Relaxed structures: MnFeCo6

In MnFeCo6, every Fe atom was replaced by Ni or Pt. Each began in the structure of MnFeCo6, and the atoms and the lattice relaxed within its symmetry.

MnPtCo6 (P4/mmm), held on the lattice of MnFeCo6, spin-polarized, relaxed in LDA (VASP):
{"group": "P4/mmm", "cell": {"a": 3.391, "c": 6.788}, "sites": [["Co", "1c", 0.5, 0.5, 0], ["Co", "1d", 0.5, 0.5, 0.5], ["Co", "4i", 0, 0.5, 0.236], ["Mn", "1a", 0, 0, 0], ["Pt", "1b", 0, 0, 0.5]]}
